Orthorhombic MgCd2Zn2Se5 from first principles

MgCd2Zn2Se5 was derived from MgCd2Zn2Te5 (Imm2; itself made from CdTe by substitution) by replacing Te by Se.

Method
Structure relaxed by r2SCAN in our DFT code. Also run on that structure: the hybrid HSE06 (our DFT code).

Computing times, on virtual CPUs of a shared AMD EPYC server
Method | k-points | One run
r2SCAN (our DFT code) | 6×6×6 | 2.8 min on 1 CPU
mBJ (VASP) | 6×6×6 | not given
TM (VASP) | 6×6×6 | not given
HSE06 (our DFT code) | 4×4×4 | 60 s on 4 CPUs
DD-RSH-CAM (our DFT code) | 4×4×4 | 98 s on 4 CPUs
One run is the wall time to compute the 10-atom cell from scratch, at fixed geometry with those k-points, plus any analysis of its bands, orbitals and charges, which differs between methods. One run of DD-RSH-CAM (our DFT code) leaves out the run for its permittivity.

For the thermal conductivity, force constants were fitted to randomly displaced supercells, with k-meshes of their own, for the phonons' Boltzmann equation with three-phonon, four-phonon and isotope scattering. The crystal is perfect, ordered and at its 0 K volume, and conduction and scattering by electrons are left out. With r2SCAN or PBEsol, half of about 90 measured crystals came within a fifth and nine in ten within a factor of 2, not counting the softest and most anharmonic, for which no value is given. A random alloy can conduct several times less than an ordered one, and tens of times less if its masses differ widely. A learned potential lacks long-range dipole forces, and is typically 10 to 25% from DFT.

Structure
The crystal is orthorhombic (Imm2). Its primitive cell in POSCAR format:
MgCd2Zn2Se5
1.0
0 -4.1637 0
-4.1602 0 0
2.0801 -2.0819 -14.8819
Mg Zn Cd Se
1 2 2 5
Direct
0.2034 0.7966 0.5932
0.999 0.001 0.0021
0.7995 0.2005 0.4009
0.3992 0.6008 0.2015
0.5986 0.4014 0.8027
0.8448 0.6552 0.3105
0.254 0.246 0.4919
0.6533 0.8467 0.6933
0.0441 0.4559 0.9118
0.4539 0.0461 0.0922

Properties
Method | Band gap (eV) | Formation energy (eV/atom) | Volume per atom (Å³) | Mean lattice thermal conductivity at 300 K (W/(m K))
r2SCAN | 1.61 | −0.923 | 25.78 | 5.81
HSE06 | 2.09 | n/a | n/a | n/a

In r2SCAN the gap is direct; the valence edge is mainly Se p; the conduction edge is mainly Cd s, Se s and Zn s. LDA in the program VASP disagrees on the band gap, giving 0.85 eV. Local-orbital LDA in the program SIESTA disagrees on the band gap, giving 0.96 eV.

Stability
At 0 K, r2SCAN finds no imaginary vibration at the zone centre.